Relaxed structures: Li2TaBiO6

In Li2TaBiO6, one Ta atom in 7 was replaced by Zr, Mo or Hf. All runs used one cell of 70 atoms, in which the atoms and the lattice relaxed.

Li2TaBiO6 (R3), relaxed in r2SCAN+D3(BJ):
{"group": "R3", "cell": {"a": 5.187, "c": 13.964}, "sites": [["Bi", "3a", 0, 0, 0.7133], ["Li", "3a", 0, 0, 0.4963], ["Li", "3a", 0, 0, 0.9999], ["O", "9b", 0.0305, 0.3375, 0.2825], ["O", "9b", 0.038, 0.6763, 0.7862], ["Ta", "3a", 0, 0, 0.213]]}

Zr substituting for Ta in Li2TaBiO6 (R3), 1 in 7, spin-polarized, relaxed in r2SCAN:
{"group": "R3", "cell": {"a": 13.816, "c": 14.071}, "sites": [["Bi", "3a", 0, 0, 0.7133], ["Bi", "9b", 0.0472, 0.2385, 0.3803], ["Bi", "9b", 0.1422, 0.7144, 0.712], ["Li", "3a", 0, 0, 0.0003], ["Li", "3a", 0, 0, 0.4966], ["Li", "9b", 0.0467, 0.2368, 0.1625], ["Li", "9b", 0.0478, 0.2373, 0.6664], ["Li", "9b", 0.1425, 0.7146, 0.9987], ["Li", "9b", 0.143, 0.7143, 0.4946], ["O", "9b", 0.0107, 0.3358, 0.9503], ["O", "9b", 0.0159, 0.6757, 0.1195], ["O", "9b", 0.0392, 0.5585, 0.9505], ["O", "9b", 0.0397, 0.909, 0.1157], ["O", "9b", 0.0418, 0.8893, 0.4544], ["O", "9b", 0.0419, 0.5794, 0.2826], ["O", "9b", 0.0604, 0.5766, 0.6146], ["O", "9b", 0.0636, 0.9144, 0.786], ["O", "9b", 0.1337, 0.3875, 0.4522], ["O", "9b", 0.1364, 0.3649, 0.7861], ["O", "9b", 0.137, 0.056, 0.6163], ["O", "9b", 0.1438, 0.0361, 0.2852], ["O", "9b", 0.1565, 0.3892, 0.1231], ["O", "9b", 0.1566, 0.0538, 0.9476], ["Ta", "9b", 0.0477, 0.2388, 0.8804], ["Ta", "9b", 0.1433, 0.7153, 0.2126], ["Zr", "3a", 0, 0, 0.2151]]}

Zr substituting for Ta in Li2TaBiO6 (R3), 1 in 7, spin-polarized, relaxed in PBEsol:
{"group": "R3", "cell": {"a": 13.837, "c": 14.058}, "sites": [["Bi", "3a", 0, 0, 0.2865], ["Bi", "9b", 0.0476, 0.809, 0.9543], ["Bi", "9b", 0.1421, 0.4282, 0.2863], ["Li", "3a", 0, 0, 0.5033], ["Li", "3a", 0, 0, 0.9991], ["Li", "9b", 0.0476, 0.8097, 0.1719], ["Li", "9b", 0.0479, 0.8092, 0.6683], ["Li", "9b", 0.1434, 0.4301, 0.5041], ["Li", "9b", 0.1439, 0.4293, 0.0004], ["O", "9b", 0.0023, 0.3438, 0.3833], ["O", "9b", 0.0074, 0.6578, 0.2136], ["O", "9b", 0.0312, 0.469, 0.5471], ["O", "9b", 0.0362, 0.1436, 0.7154], ["O", "9b", 0.0536, 0.1563, 0.0526], ["O", "9b", 0.0548, 0.4675, 0.8809], ["O", "9b", 0.0556, 0.4901, 0.2101], ["O", "9b", 0.0558, 0.1372, 0.3839], ["O", "9b", 0.1294, 0.754, 0.0509], ["O", "9b", 0.13, 0.0901, 0.884], ["O", "9b", 0.147, 0.7745, 0.3829], ["O", "9b", 0.1498, 0.086, 0.2138], ["O", "9b", 0.1504, 0.757, 0.7188], ["O", "9b", 0.1522, 0.1108, 0.5453], ["Ta", "9b", 0.0485, 0.8099, 0.4541], ["Ta", "9b", 0.1423, 0.428, 0.7864], ["Zr", "3a", 0, 0, 0.7849]]}

Zr substituting for Ta in Li2TaBiO6 (R3), 1 in 7, spin-polarized, relaxed in r2SCAN+D3(BJ):
{"group": "R3", "cell": {"a": 13.751, "c": 14.02}, "sites": [["Bi", "3a", 0, 0, 0.7133], ["Bi", "9b", 0.0472, 0.2385, 0.3804], ["Bi", "9b", 0.1422, 0.7144, 0.7121], ["Li", "3a", 0, 0, 0.0009], ["Li", "3a", 0, 0, 0.4971], ["Li", "9b", 0.0466, 0.2367, 0.1635], ["Li", "9b", 0.0479, 0.2373, 0.6671], ["Li", "9b", 0.1424, 0.7145, 0.9994], ["Li", "9b", 0.1429, 0.7142, 0.4953], ["O", "9b", 0.0098, 0.3358, 0.9501], ["O", "9b", 0.0155, 0.6749, 0.1192], ["O", "9b", 0.04, 0.5593, 0.9503], ["O", "9b", 0.0407, 0.9097, 0.1155], ["O", "9b", 0.0412, 0.8897, 0.4539], ["O", "9b", 0.0419, 0.5786, 0.2824], ["O", "9b", 0.0596, 0.5767, 0.6144], ["O", "9b", 0.0632, 0.9134, 0.7856], ["O", "9b", 0.1347, 0.388, 0.452], ["O", "9b", 0.1358, 0.3653, 0.7858], ["O", "9b", 0.1371, 0.0551, 0.6161], ["O", "9b", 0.1448, 0.037, 0.2848], ["O", "9b", 0.1556, 0.0537, 0.9475], ["O", "9b", 0.1561, 0.3882, 0.1227], ["Ta", "9b", 0.0477, 0.2387, 0.8805], ["Ta", "9b", 0.1433, 0.7153, 0.2126], ["Zr", "3a", 0, 0, 0.2154]]}

Mo substituting for Ta in Li2TaBiO6 (R3), 1 in 7, relaxed in r2SCAN:
{"group": "R3", "cell": {"a": 13.803, "c": 14.029}, "sites": [["Bi", "3a", 0, 0, 0.2869], ["Bi", "9b", 0.048, 0.8103, 0.9528], ["Bi", "9b", 0.1419, 0.4262, 0.2859], ["Li", "3a", 0, 0, 0.505], ["Li", "3a", 0, 0, 0.9979], ["Li", "9b", 0.0465, 0.8069, 0.6653], ["Li", "9b", 0.0468, 0.809, 0.1703], ["Li", "9b", 0.1429, 0.4275, 0.5058], ["Li", "9b", 0.1435, 0.4288, 0.0012], ["Mo", "3a", 0, 0, 0.7863], ["O", "9b", 0.0054, 0.3467, 0.3845], ["O", "9b", 0.007, 0.6581, 0.214], ["O", "9b", 0.0328, 0.4698, 0.5456], ["O", "9b", 0.0359, 0.1293, 0.7201], ["O", "9b", 0.0517, 0.1552, 0.0493], ["O", "9b", 0.0554, 0.1378, 0.3842], ["O", "9b", 0.0561, 0.469, 0.8792], ["O", "9b", 0.0567, 0.4925, 0.2149], ["O", "9b", 0.1254, 0.0864, 0.8791], ["O", "9b", 0.1299, 0.7539, 0.0508], ["O", "9b", 0.1487, 0.775, 0.3857], ["O", "9b", 0.1493, 0.0868, 0.2132], ["O", "9b", 0.1504, 0.756, 0.717], ["O", "9b", 0.1509, 0.1109, 0.5481], ["Ta", "9b", 0.0471, 0.8094, 0.4539], ["Ta", "9b", 0.1439, 0.4294, 0.787]]}

Mo substituting for Ta in Li2TaBiO6 (R3), 1 in 7, relaxed in PBEsol:
{"group": "R3", "cell": {"a": 13.826, "c": 14.019}, "sites": [["Bi", "3a", 0, 0, 0.7132], ["Bi", "9b", 0.049, 0.2403, 0.3808], ["Bi", "9b", 0.1436, 0.7147, 0.714], ["Li", "3a", 0, 0, 0.0011], ["Li", "3a", 0, 0, 0.4947], ["Li", "9b", 0.0478, 0.2378, 0.6654], ["Li", "9b", 0.049, 0.2396, 0.161], ["Li", "9b", 0.1405, 0.7133, 0.0013], ["Li", "9b", 0.1423, 0.7135, 0.4963], ["Mo", "3a", 0, 0, 0.2131], ["O", "9b", 0.0131, 0.3384, 0.9488], ["O", "9b", 0.0159, 0.6749, 0.1195], ["O", "9b", 0.0392, 0.9143, 0.1216], ["O", "9b", 0.0393, 0.8887, 0.4518], ["O", "9b", 0.0404, 0.5585, 0.9473], ["O", "9b", 0.0431, 0.5795, 0.2825], ["O", "9b", 0.0607, 0.577, 0.6162], ["O", "9b", 0.0629, 0.9129, 0.787], ["O", "9b", 0.129, 0.0356, 0.2801], ["O", "9b", 0.1358, 0.366, 0.7881], ["O", "9b", 0.1358, 0.3897, 0.4543], ["O", "9b", 0.1381, 0.0554, 0.6155], ["O", "9b", 0.1548, 0.0513, 0.9506], ["O", "9b", 0.1596, 0.3899, 0.1185], ["Ta", "9b", 0.0479, 0.2374, 0.8796], ["Ta", "9b", 0.1427, 0.7137, 0.2126]]}

Mo substituting for Ta in Li2TaBiO6 (R3), 1 in 7, relaxed in r2SCAN+D3(BJ):
{"group": "R3", "cell": {"a": 13.737, "c": 13.982}, "sites": [["Bi", "3a", 0, 0, 0.2869], ["Bi", "9b", 0.048, 0.8102, 0.9527], ["Bi", "9b", 0.142, 0.4264, 0.2858], ["Li", "3a", 0, 0, 0.5041], ["Li", "3a", 0, 0, 0.9977], ["Li", "9b", 0.0466, 0.8072, 0.6651], ["Li", "9b", 0.0469, 0.8091, 0.1694], ["Li", "9b", 0.1429, 0.4275, 0.5046], ["Li", "9b", 0.1433, 0.4288, 0.0007], ["Mo", "3a", 0, 0, 0.7864], ["O", "9b", 0.0054, 0.3459, 0.3849], ["O", "9b", 0.0074, 0.6591, 0.2142], ["O", "9b", 0.0333, 0.4694, 0.5458], ["O", "9b", 0.0368, 0.1302, 0.7202], ["O", "9b", 0.0518, 0.1544, 0.0495], ["O", "9b", 0.0545, 0.1378, 0.3844], ["O", "9b", 0.0557, 0.4922, 0.2152], ["O", "9b", 0.0566, 0.4699, 0.8796], ["O", "9b", 0.1258, 0.086, 0.8793], ["O", "9b", 0.1307, 0.7548, 0.051], ["O", "9b", 0.1487, 0.7741, 0.3859], ["O", "9b", 0.1495, 0.756, 0.7172], ["O", "9b", 0.1498, 0.0877, 0.2135], ["O", "9b", 0.1499, 0.1105, 0.5483], ["Ta", "9b", 0.0471, 0.8094, 0.4539], ["Ta", "9b", 0.1439, 0.4294, 0.787]]}

Hf substituting for Ta in Li2TaBiO6 (R3), 1 in 7, spin-polarized, relaxed in r2SCAN:
{"group": "R3", "cell": {"a": 13.811, "c": 14.061}, "sites": [["Bi", "3a", 0, 0, 0.7132], ["Bi", "9b", 0.0471, 0.2379, 0.3801], ["Bi", "9b", 0.1422, 0.7142, 0.7123], ["Hf", "3a", 0, 0, 0.214], ["Li", "3a", 0, 0, 0.4964], ["Li", "3a", 0, 0, 0], ["Li", "9b", 0.0469, 0.2368, 0.1625], ["Li", "9b", 0.0477, 0.2374, 0.6663], ["Li", "9b", 0.1427, 0.7145, 0.9983], ["Li", "9b", 0.1431, 0.7144, 0.4947], ["O", "9b", 0.0111, 0.3362, 0.9503], ["O", "9b", 0.0157, 0.6756, 0.1197], ["O", "9b", 0.0393, 0.5585, 0.9504], ["O", "9b", 0.0396, 0.9093, 0.1163], ["O", "9b", 0.0416, 0.8894, 0.4543], ["O", "9b", 0.0418, 0.5793, 0.2828], ["O", "9b", 0.0605, 0.5765, 0.6149], ["O", "9b", 0.0636, 0.9144, 0.786], ["O", "9b", 0.1334, 0.3871, 0.4523], ["O", "9b", 0.1365, 0.3651, 0.7863], ["O", "9b", 0.1371, 0.0559, 0.6163], ["O", "9b", 0.1428, 0.036, 0.2848], ["O", "9b", 0.1566, 0.0539, 0.9477], ["O", "9b", 0.1567, 0.3892, 0.1228], ["Ta", "9b", 0.0475, 0.2386, 0.8803], ["Ta", "9b", 0.1432, 0.7152, 0.2126]]}

Hf substituting for Ta in Li2TaBiO6 (R3), 1 in 7, spin-polarized, relaxed in PBEsol:
{"group": "R3", "cell": {"a": 13.832, "c": 14.051}, "sites": [["Bi", "3a", 0, 0, 0.2866], ["Bi", "9b", 0.0475, 0.809, 0.954], ["Bi", "9b", 0.1424, 0.4287, 0.2865], ["Hf", "3a", 0, 0, 0.7857], ["Li", "3a", 0, 0, 0.5033], ["Li", "3a", 0, 0, 0.9994], ["Li", "9b", 0.0477, 0.8097, 0.1718], ["Li", "9b", 0.048, 0.8094, 0.6685], ["Li", "9b", 0.1434, 0.43, 0.504], ["Li", "9b", 0.1436, 0.4292, 0.0004], ["O", "9b", 0.0027, 0.3441, 0.3833], ["O", "9b", 0.0073, 0.6579, 0.2134], ["O", "9b", 0.0313, 0.4691, 0.547], ["O", "9b", 0.0362, 0.1429, 0.7158], ["O", "9b", 0.0537, 0.1563, 0.0525], ["O", "9b", 0.0545, 0.4672, 0.8808], ["O", "9b", 0.0556, 0.4902, 0.2104], ["O", "9b", 0.0558, 0.1373, 0.3839], ["O", "9b", 0.1294, 0.754, 0.0508], ["O", "9b", 0.1297, 0.0898, 0.8835], ["O", "9b", 0.1471, 0.7745, 0.383], ["O", "9b", 0.1498, 0.086, 0.2138], ["O", "9b", 0.1506, 0.7571, 0.7186], ["O", "9b", 0.152, 0.1108, 0.5453], ["Ta", "9b", 0.0484, 0.8098, 0.4541], ["Ta", "9b", 0.1423, 0.4281, 0.7865]]}

Hf substituting for Ta in Li2TaBiO6 (R3), 1 in 7, spin-polarized, relaxed in r2SCAN+D3(BJ):
{"group": "R3", "cell": {"a": 13.746, "c": 14.014}, "sites": [["Bi", "3a", 0, 0, 0.2867], ["Bi", "9b", 0.0476, 0.8089, 0.9542], ["Bi", "9b", 0.1424, 0.4287, 0.2865], ["Hf", "3a", 0, 0, 0.7859], ["Li", "3a", 0, 0, 0.5027], ["Li", "3a", 0, 0, 0.9994], ["Li", "9b", 0.0477, 0.8097, 0.1711], ["Li", "9b", 0.0479, 0.8093, 0.6675], ["Li", "9b", 0.1434, 0.4299, 0.5031], ["Li", "9b", 0.1437, 0.4294, 0.9998], ["O", "9b", 0.0028, 0.3435, 0.3833], ["O", "9b", 0.0073, 0.6586, 0.214], ["O", "9b", 0.0321, 0.4693, 0.5474], ["O", "9b", 0.0368, 0.1437, 0.7156], ["O", "9b", 0.0539, 0.1557, 0.0525], ["O", "9b", 0.0543, 0.4677, 0.8813], ["O", "9b", 0.055, 0.4896, 0.2109], ["O", "9b", 0.055, 0.1371, 0.3839], ["O", "9b", 0.13, 0.7548, 0.0508], ["O", "9b", 0.1306, 0.09, 0.884], ["O", "9b", 0.1474, 0.774, 0.3831], ["O", "9b", 0.1498, 0.0866, 0.2143], ["O", "9b", 0.1498, 0.7568, 0.7186], ["O", "9b", 0.1514, 0.1102, 0.5461], ["Ta", "9b", 0.0485, 0.8098, 0.454], ["Ta", "9b", 0.1422, 0.4281, 0.7863]]}
